Relaxed structures: Ge3Si

In Ge3Si, one Ge atom in 24 (site 3 of 12) was replaced by C, Ga or Sn. All runs used one cell of 32 atoms, in which the atoms and the lattice relaxed.

Ge3Si (Pm), relaxed in r2SCAN:
{"group": "Pm", "cell": {"a": 6.856, "b": 3.959, "c": 12.984, "beta": 90.0}, "sites": [["Ge", "1a", 0.001, 0, 0.5925], ["Ge", "1a", 0.0047, 0, 0.0916], ["Ge", "1a", 0.0048, 0, 0.4051], ["Ge", "1a", 0.6631, 0, 0.6539], ["Ge", "1a", 0.67, 0, 0.8451], ["Ge", "1b", 0.1632, 0.5, 0.8453], ["Ge", "1b", 0.1705, 0.5, 0.6557], ["Ge", "1b", 0.4951, 0.5, 0.4068], ["Ge", "1b", 0.4952, 0.5, 0.0965], ["Ge", "1b", 0.499, 0.5, 0.9085], ["Ge", "1b", 0.833, 0.5, 0.344], ["Ge", "1b", 0.8339, 0.5, 0.155], ["Si", "1a", 0.0009, 0, 0.9066], ["Si", "1a", 0.3327, 0, 0.1587], ["Si", "1a", 0.3336, 0, 0.3423], ["Si", "1b", 0.4992, 0.5, 0.5925]]}

Ge3Si (Pm), relaxed in PBEsol:
{"group": "Pm", "cell": {"a": 6.854, "b": 3.958, "c": 12.964, "beta": 90.0}, "sites": [["Ge", "1a", 0.0011, 0, 0.4075], ["Ge", "1a", 0.0049, 0, 0.9084], ["Ge", "1a", 0.005, 0, 0.5951], ["Ge", "1a", 0.663, 0, 0.3462], ["Ge", "1a", 0.6701, 0, 0.1549], ["Ge", "1b", 0.163, 0.5, 0.1545], ["Ge", "1b", 0.1706, 0.5, 0.3443], ["Ge", "1b", 0.4949, 0.5, 0.5933], ["Ge", "1b", 0.4949, 0.5, 0.9032], ["Ge", "1b", 0.499, 0.5, 0.0915], ["Ge", "1b", 0.8329, 0.5, 0.6559], ["Ge", "1b", 0.8339, 0.5, 0.8452], ["Si", "1a", 0.001, 0, 0.0935], ["Si", "1a", 0.3326, 0, 0.8413], ["Si", "1a", 0.3338, 0, 0.6577], ["Si", "1b", 0.4992, 0.5, 0.4075]]}

Ge3Si (Pm), relaxed in HSE06:
{"group": "Pm", "cell": {"a": 6.866, "b": 3.964, "c": 13.013, "beta": 90.01}, "sites": [["Ge", "1a", 0.1633, 0, 0.8453], ["Ge", "1a", 0.1706, 0, 0.6557], ["Ge", "1a", 0.4949, 0, 0.4067], ["Ge", "1a", 0.4951, 0, 0.0967], ["Ge", "1a", 0.499, 0, 0.9085], ["Ge", "1a", 0.8329, 0, 0.344], ["Ge", "1a", 0.8339, 0, 0.155], ["Ge", "1b", 0.001, 0.5, 0.5925], ["Ge", "1b", 0.0049, 0.5, 0.0916], ["Ge", "1b", 0.0049, 0.5, 0.405], ["Ge", "1b", 0.6631, 0.5, 0.6539], ["Ge", "1b", 0.6701, 0.5, 0.8451], ["Si", "1a", 0.4992, 0, 0.5924], ["Si", "1b", 0.0011, 0.5, 0.9066], ["Si", "1b", 0.3326, 0.5, 0.1588], ["Si", "1b", 0.3335, 0.5, 0.3422]]}

C substituting for Ge (site 3 of 12) in Ge3Si (Pm), 1 in 24, relaxed in r2SCAN:
32
Lattice="-6.773 3.9183 0.0091 6.773 3.9183 -0.0091 0.0173 -3.9183 -12.7957" pbc="T T T"
Si -0.013 0 -11.985
Ge -3.37 1.968 -11.618
Ge 3.403 1.95 -11.627
Si 0.001 3.918 -11.59
Ge -1.067 -1.902 -10.904
Ge 2.17 0 -10.915
Ge -1.067 1.902 -10.904
Ge -4.516 0 -10.799
Ge -1.131 -1.913 -8.437
Ge 2.263 0 -8.427
Ge -1.131 1.913 -8.437
Ge 2.308 3.918 -8.354
Ge -0.011 3.918 -7.667
Si 3.407 1.939 -7.584
Si -3.366 1.98 -7.574
Ge 0.022 0 -7.515
Ge -0.036 3.918 -5.263
Ge 3.434 1.935 -5.158
Ge -0.006 0 -5.09
Ge -3.339 1.983 -5.149
Si -2.259 0 -4.352
Ge 1.121 2.014 -4.341
Si -2.188 3.918 -4.278
Ge 1.121 5.822 -4.341
Si 4.508 3.918 -2.002
Ge 0.997 2.168 -1.877
Si -1.957 3.918 -1.888
Ge 0.997 5.669 -1.877
Ge -0.039 0 -1.164
Ge 3.428 1.945 -1.234
Ge -3.345 1.973 -1.224
C -0.064 3.918 -1.155

C substituting for Ge (site 3 of 12) in Ge3Si (Pm), 1 in 24, relaxed in PBEsol:
32
Lattice="-6.7663 3.9173 0.0097 6.7663 3.9173 -0.0097 0.0184 -3.9173 -12.7706" pbc="T T T"
Si -0.016 0 -11.976
Ge 3.401 1.948 -11.609
Ge -3.365 1.969 -11.6
Si 0.005 3.917 -11.566
Ge -1.059 -1.896 -10.888
Ge 2.16 0 -10.901
Ge -1.059 1.896 -10.888
Ge -4.506 0 -10.775
Ge -1.128 -1.903 -8.424
Ge 2.262 0 -8.417
Ge -1.128 1.903 -8.424
Ge 2.31 3.917 -8.331
Ge -0.017 3.917 -7.669
Si 3.405 1.935 -7.566
Si -3.361 1.983 -7.557
Ge 0.028 0 -7.482
Ge -0.042 3.917 -5.266
Ge 0 0 -5.058
Ge 3.434 1.93 -5.143
Ge -3.333 1.987 -5.133
Si -2.259 0 -4.343
Ge 1.12 2.023 -4.326
Si -2.184 3.917 -4.257
Ge 1.12 5.811 -4.326
Si 4.496 3.917 -1.998
Ge 0.987 2.18 -1.863
Si -1.939 3.917 -1.877
Ge 0.987 5.655 -1.863
Ge -0.039 0 -1.169
Ge 3.421 1.936 -1.243
Ge -3.345 1.981 -1.233
C -0.06 3.917 -1.158

C substituting for Ge (site 3 of 12) in Ge3Si (Pm), 1 in 24, relaxed in HSE06:
32
Lattice="-6.7819 3.9156 0.0054 6.7819 3.9156 -0.0054 0.0102 -3.9156 -12.8182" pbc="T T T"
Si -0.015 0 -12.003
Ge 3.4 1.948 -11.635
Ge -3.382 1.968 -11.63
Si -0.007 3.916 -11.593
Ge -1.08 -1.899 -10.922
Ge 2.164 0 -10.928
Ge -1.08 1.899 -10.922
Ge -4.532 0 -10.822
Ge -1.136 -1.908 -8.448
Ge 2.264 0 -8.433
Ge -1.136 1.908 -8.448
Ge 2.311 3.916 -8.365
Ge -0.011 3.916 -7.697
Si 3.411 1.937 -7.597
Si -3.371 1.978 -7.592
Ge 0.024 0 -7.525
Ge -0.045 3.916 -5.287
Ge 3.435 1.935 -5.162
Ge -3.347 1.981 -5.156
Ge -0.013 0 -5.091
Si -2.264 0 -4.363
Ge 1.117 2.019 -4.36
Ge 1.117 5.812 -4.36
Si -2.189 3.916 -4.294
Si 4.512 3.916 -2.01
Ge 0.996 2.168 -1.892
Si -1.951 3.916 -1.904
Ge 0.996 5.663 -1.892
Ge -0.057 0 -1.151
Ge 3.433 1.95 -1.227
Ge -3.349 1.966 -1.222
C -0.053 3.916 -1.158

Ga substituting for Ge (site 3 of 12) in Ge3Si (Pm), 1 in 24, relaxed in r2SCAN:
32
Lattice="-6.8479 3.9538 -0.0003 6.8479 3.9538 0.0003 -0.0006 -3.9538 -13.0257" pbc="T T T"
Si -0.004 0 -11.813
Ge -3.413 1.981 -11.847
Ge 3.435 1.973 -11.846
Si -0.01 3.954 -11.822
Ge -1.112 -1.972 -10.999
Ge -4.586 0 -11.016
Ge 2.256 0 -10.996
Ge -1.112 1.972 -10.999
Ge 2.315 0 -8.519
Ge -1.17 1.986 -8.543
Ge 5.678 1.968 -8.542
Ge 2.307 3.954 -8.531
Ge -0.008 0 -7.722
Si -3.419 1.973 -7.713
Si 3.428 1.98 -7.712
Ge -0.003 3.954 -7.698
Ge -0.033 0 -5.291
Ge -3.39 1.973 -5.308
Ge 3.458 1.981 -5.308
Ge -0.029 3.954 -5.267
Ge -5.697 1.988 -4.459
Ge 1.151 1.965 -4.459
Si -2.297 3.954 -4.454
Si -2.283 0 -4.449
Si -2.276 3.954 -2.087
Si 4.574 3.954 -2.063
Ge 1.124 2.009 -2.021
Ge 1.124 5.898 -2.021
Ge -3.4 1.989 -1.269
Ge 3.448 1.965 -1.268
Ge -0.009 0 -1.204
Ga -0.059 3.954 -1.164

Ga substituting for Ge (site 3 of 12) in Ge3Si (Pm), 1 in 24, relaxed in PBEsol:
32
Lattice="-6.843 3.9511 -0.0003 6.843 3.9511 0.0003 -0.0006 -3.9511 -13.0083" pbc="T T T"
Si -0.003 0 -11.797
Ge -3.408 1.98 -11.834
Ge 3.435 1.971 -11.833
Si -0.011 3.951 -11.807
Ge -1.11 -1.971 -10.985
Ge -4.583 0 -11.004
Ge 2.256 0 -10.982
Ge -1.11 1.971 -10.985
Ge 2.315 0 -8.506
Ge -1.17 1.986 -8.532
Ge 5.673 1.965 -8.531
Ge 2.305 3.951 -8.521
Ge -0.009 0 -7.714
Si -3.417 1.971 -7.702
Si 3.426 1.98 -7.701
Ge -0.002 3.951 -7.686
Ge -0.035 0 -5.284
Ge -3.386 1.97 -5.3
Ge 3.457 1.981 -5.3
Ge -0.029 3.951 -5.256
Ge -5.692 1.988 -4.452
Ge 1.151 1.963 -4.452
Si -2.281 0 -4.439
Si -2.297 3.951 -4.449
Si -2.273 3.951 -2.085
Si 4.572 3.951 -2.059
Ge 1.12 2.013 -2.014
Ge 1.12 5.889 -2.014
Ge -3.398 1.988 -1.272
Ge 3.445 1.963 -1.271
Ge -0.007 0 -1.204
Ga -0.065 3.951 -1.16

Ga substituting for Ge (site 3 of 12) in Ge3Si (Pm), 1 in 24, relaxed in HSE06:
32
Lattice="-6.8587 3.9559 0 6.8587 3.9559 0 0 -3.9559 -13.0715" pbc="T T T"
Ge -3.417 1.982 -11.886
Ge 3.441 1.974 -11.886
Si -0.011 3.956 -11.86
Si -0.005 0 -11.845
Ge -4.595 0 -11.052
Ge -1.115 -1.974 -11.033
Ge 2.26 0 -11.031
Ge -1.115 1.974 -11.033
Ge -1.173 1.988 -8.572
Ge 5.686 1.968 -8.572
Ge 2.309 3.956 -8.561
Ge 2.319 0 -8.547
Ge -0.008 0 -7.752
Si -3.423 1.974 -7.74
Si 3.435 1.982 -7.74
Ge -0.003 3.956 -7.726
Ge -0.036 0 -5.314
Ge -3.393 1.973 -5.329
Ge 3.466 1.983 -5.329
Ge -0.031 3.956 -5.288
Si -2.285 0 -4.462
Ge -5.704 1.99 -4.479
Ge 1.155 1.966 -4.479
Si -2.301 3.956 -4.471
Si -2.281 3.956 -2.105
Si 4.581 3.956 -2.077
Ge 1.131 2.006 -2.04
Ge 1.131 5.906 -2.04
Ge -3.401 1.99 -1.268
Ge 3.458 1.966 -1.268
Ge -0.013 0 -1.202
Ga -0.061 3.956 -1.157

Sn substituting for Ge (site 3 of 12) in Ge3Si (Pm), 1 in 24, relaxed in r2SCAN:
32
Lattice="-6.8927 3.9788 -0.0011 6.8927 3.9788 0.0011 -0.0021 -3.9788 -13.0573" pbc="T T T"
Ge -3.44 1.986 -11.865
Ge 3.453 1.992 -11.864
Si -0.004 3.979 -11.842
Si -0.003 0 -11.693
Ge -1.134 -2.008 -11.007
Ge -4.621 0 -11.037
Ge 2.297 0 -11.002
Ge -1.134 2.008 -11.007
Ge 2.333 0 -8.517
Ge -1.182 2.005 -8.544
Ge 5.711 1.974 -8.543
Ge 2.318 3.979 -8.541
Ge -0.014 0 -7.758
Si -3.443 1.983 -7.734
Si 3.45 1.996 -7.733
Ge -0.003 3.979 -7.71
Ge -0.041 0 -5.32
Ge -3.414 1.981 -5.328
Ge 3.478 1.997 -5.326
Ge -0.032 3.979 -5.268
Si -2.299 0 -4.477
Ge -5.738 2.006 -4.517
Ge 1.155 1.972 -4.516
Si -2.319 3.979 -4.502
Ge 1.189 1.913 -2.068
Si -2.388 3.979 -2.125
Si 4.602 3.979 -2.081
Ge 1.189 6.045 -2.068
Ge -3.415 1.991 -1.269
Ge 3.477 1.988 -1.268
Ge -0.028 0 -1.202
Sn -0.034 3.979 -1.183

Sn substituting for Ge (site 3 of 12) in Ge3Si (Pm), 1 in 24, relaxed in PBEsol:
32
Lattice="-6.8893 3.9772 -0.0013 6.8893 3.9772 0.0013 -0.0024 -3.9772 -13.0345" pbc="T T T"
Ge -3.437 1.985 -11.846
Ge 3.452 1.992 -11.844
Si -0.004 3.977 -11.822
Si -0.002 0 -11.67
Ge -1.132 -2.009 -10.99
Ge -4.619 0 -11.02
Ge 2.298 0 -10.983
Ge -1.132 2.009 -10.99
Ge 2.333 0 -8.5
Ge -1.183 2.006 -8.529
Ge 5.707 1.971 -8.528
Ge 2.316 3.977 -8.526
Ge -0.015 0 -7.75
Si -3.442 1.981 -7.721
Si 3.447 1.996 -7.72
Ge -0.003 3.977 -7.694
Ge -0.044 0 -5.312
Ge -3.411 1.979 -5.317
Ge 3.478 1.998 -5.315
Ge -0.032 3.977 -5.253
Si -2.298 0 -4.468
Ge -5.735 2.007 -4.51
Ge 1.155 1.971 -4.509
Si -2.319 3.977 -4.496
Ge 1.187 1.912 -2.062
Si -2.389 3.977 -2.124
Si 4.6 3.977 -2.078
Ge 1.187 6.043 -2.062
Ge -3.412 1.989 -1.269
Ge 3.477 1.988 -1.268
Ge -0.031 0 -1.199
Sn -0.038 3.977 -1.179

Sn substituting for Ge (site 3 of 12) in Ge3Si (Pm), 1 in 24, relaxed in HSE06:
32
Lattice="-6.9007 3.983 -0.0009 6.9007 3.983 0.0009 -0.0018 -3.983 -13.0829" pbc="T T T"
Ge -3.444 1.988 -11.889
Ge 3.457 1.995 -11.888
Si -0.005 3.983 -11.865
Si -0.004 0 -11.721
Ge -4.627 0 -11.058
Ge -1.136 -2.01 -11.029
Ge 2.299 0 -11.024
Ge -1.136 2.01 -11.029
Ge -1.183 2.007 -8.562
Ge 5.717 1.976 -8.561
Ge 2.32 3.983 -8.558
Ge 2.336 0 -8.535
Ge -0.013 0 -7.773
Si -3.446 1.985 -7.749
Si 3.454 1.998 -7.748
Ge -0.003 3.983 -7.725
Ge -0.042 0 -5.33
Ge -3.417 1.984 -5.336
Ge 3.484 1.999 -5.335
Ge -0.033 3.983 -5.277
Si -2.301 0 -4.483
Ge -5.744 2.008 -4.526
Ge 1.157 1.975 -4.525
Si -2.321 3.983 -4.508
Ge 1.19 1.916 -2.072
Si -2.387 3.983 -2.129
Si 4.608 3.983 -2.086
Ge 1.19 6.05 -2.072
Ge -3.418 1.993 -1.272
Ge 3.483 1.99 -1.271
Ge -0.03 0 -1.204
Sn -0.034 3.983 -1.186
